Computed properties of Cu2SbTe (Amm2)

The starting structure is a calculated one from the Alexandria database (agm003965361).

Method
Structure relaxed by PBEsol in our DFT code. Relaxed separately: the hybrid HSE06 (our DFT code).

Computing times, on virtual CPUs of a shared AMD EPYC server
Method | k-points | One run
PBEsol (our DFT code) | 9×10×10 | 56 s on 1 CPU
r2SCAN (our DFT code) | 9×10×10 | 78 s on 1 CPU
OFR2 (VASP) | 9×10×10 | not given
HSE06 (our DFT code) | 7×8×8 | 74 s on 4 CPUs
One run is the wall time to compute the 4-atom cell from scratch, at fixed geometry with those k-points, plus any analysis of its bands, orbitals and charges, which differs between methods.

The plasma energy is the unscreened one, from the bands' slopes on the Fermi surface, which was sampled on a fine grid of its own, and not on the k-mesh. It is not the plasmon's energy, which is shifted by transitions between bands. Among metals that have been measured, Drude fits to optical data mostly come within 10% of such values for simple and noble metals. They are up to about 40% lower for transition metals and their compounds, and lower still for strongly correlated ones. The mean over directions is a root mean square. The resistivity is only the part that phonons cause in a perfect, ordered crystal, by the Boltzmann equation with harmonic phonons and no thermal expansion. In tests, half of 74 compounds measured 1.1 to 2 times r2SCAN's value, or 1.2 to 2.1 times PBEsol's, in part from their defects. A quarter measured more, carbides often several times as much, and a few about a third less than was computed. The mean over directions is the inverse of the mean conductivity, and is near a polycrystal's value. HSE06 tends to make a metal's bands too wide and its moments too large, so a GGA is often nearer to measurement.

Properties
Property | PBEsol | HSE06
Formation energy (eV/atom) | 0.041 | 0.001
Volume per atom (Å³) | 20.28 | 21.71
Resistivity from phonons at 300 K (mean over directions), in μΩ cm | 17.8 | n/a
Drude plasma energy (mean over directions), in eV | 6.07 | n/a

It has no band gap in PBEsol. It has none in HSE06 either. r2SCAN in our DFT code disagrees on the resistivity from phonons at 300 K (mean over directions), giving 22.7 μΩ cm.

Stability
At 0 K, PBEsol finds no imaginary vibration in a supercell of 108 atoms. In PBEsol it is unstable against its elements.

Structure
The crystal is orthorhombic (Amm2). Its primitive cell in JSON:
{"lattice_angstrom": [[4.342, 0.0, 0.0], [0.0, 2.5668, 3.6394], [0.0, -2.5668, 3.6394]], "species": ["Cu", "Cu", "Sb", "Te"], "fractional": [[0.0, 0.001, 0.001], [0.5, 0.8322, 0.8322], [0.0, 0.6338, 0.6338], [0.5, 0.1999, 0.1999]]}